Relaxed structures: KO4Br

In KO4Br, one K atom in 4 was replaced by Na, Rb or Ba. All runs used one cell of 24 atoms, in which the atoms and the lattice relaxed.

KO4Br (I41/a), relaxed in PBEsol (VASP):
{"group": "I4_1/a", "origin": 2, "cell": {"a": 5.515, "c": 13.001}, "sites": [["Br", "4b", 0, 0.25, 0.625], ["K", "4a", 0, 0.25, 0.125], ["O", "16f", 0.1024, 0.0274, 0.6964]]}

Na substituting for K in KO4Br (I41/a), 1 in 4, relaxed in PBEsol (VASP):
24
Lattice="-3.8729 -6.4478 0.037 -3.8729 6.4478 0.037 0.0613 0 -7.6417" pbc="T T T"
O -2.42 0.741 -7.276
O -3.476 -2.51 -7.061
Br -4.748 -1.58 -6.609
K -4.75 4.809 -6.613
O -6 -2.502 -6.094
O -7.153 0.612 -5.996
O -4.274 -0.615 -5.366
O -5.442 2.456 -5.129
Na -2.866 1.425 -4.748
Br -6.739 1.541 -4.711
O -4.163 -3.992 -4.331
O -1.458 -0.615 -4.131
O -6.326 0.612 -3.427
O -3.605 3.946 -3.366
Br -0.985 -1.58 -2.888
K -4.855 -1.639 -2.847
O -2.257 -2.51 -2.436
O -3.313 0.741 -2.22
O -0.508 -0.686 -1.6
O -1.615 2.593 -1.346
K -2.897 -4.821 -0.927
Br -2.897 1.664 -0.927
O -4.179 2.593 -0.508
O -5.286 -0.686 -0.255

Rb substituting for K in KO4Br (I41/a), 1 in 4, relaxed in PBEsol (VASP):
24
Lattice="-3.9286 -6.5723 0.0035 -3.9286 6.5723 0.0035 -0.0052 0 -7.8591" pbc="T T T"
O -2.45 0.661 -7.589
O -3.675 -2.567 -7.389
Br -4.938 -1.642 -6.899
K -0.997 -1.644 -6.892
O -6.211 -2.575 -6.454
O -7.398 0.764 -6.155
O -4.469 -0.742 -5.612
O -5.635 2.625 -5.425
Br -2.95 -4.881 -4.909
Rb -2.95 1.637 -4.909
O -4.193 -3.948 -4.39
O -1.43 -0.742 -4.206
O -6.359 0.764 -3.657
O -3.618 3.998 -3.361
K -4.903 -1.644 -2.927
Br -4.89 4.93 -2.916
O -2.224 -2.567 -2.43
O -3.449 0.661 -2.23
O -0.495 -0.685 -1.671
O -1.692 2.521 -1.483
K -2.947 -4.924 -0.98
Br -2.947 1.594 -0.98
O -4.203 2.521 -0.477
O -5.399 -0.685 -0.288

Ba substituting for K in KO4Br (I41/a), 1 in 4, spin-polarized, relaxed in PBEsol (VASP):
24
Lattice="-3.8886 -6.5233 -0.0684 -3.8886 6.5233 -0.0684 -0.1493 0 -7.8001" pbc="T T T"
O -3.705 -2.569 -7.275
O -2.218 0.824 -7.323
K -4.943 4.881 -7.053
Br -4.952 -1.613 -6.82
O -6.246 -2.502 -6.344
O -7.301 0.719 -6.279
O -4.484 -0.691 -5.539
O -5.613 2.591 -5.39
Br -3.01 -4.882 -4.926
Ba -3.01 1.629 -4.926
O -4.295 -3.932 -4.531
O -1.535 -0.691 -4.313
O -6.496 0.719 -3.71
O -3.662 4.022 -3.577
Br -1.067 -1.613 -3.033
K -4.966 -1.642 -2.868
O -2.315 -2.569 -2.578
O -3.801 0.824 -2.53
O -0.628 -0.68 -1.764
O -1.766 2.398 -1.708
K -2.935 -4.863 -1.026
Br -2.935 1.398 -1.026
O -5.242 -0.68 -0.289
O -4.104 2.398 -0.345
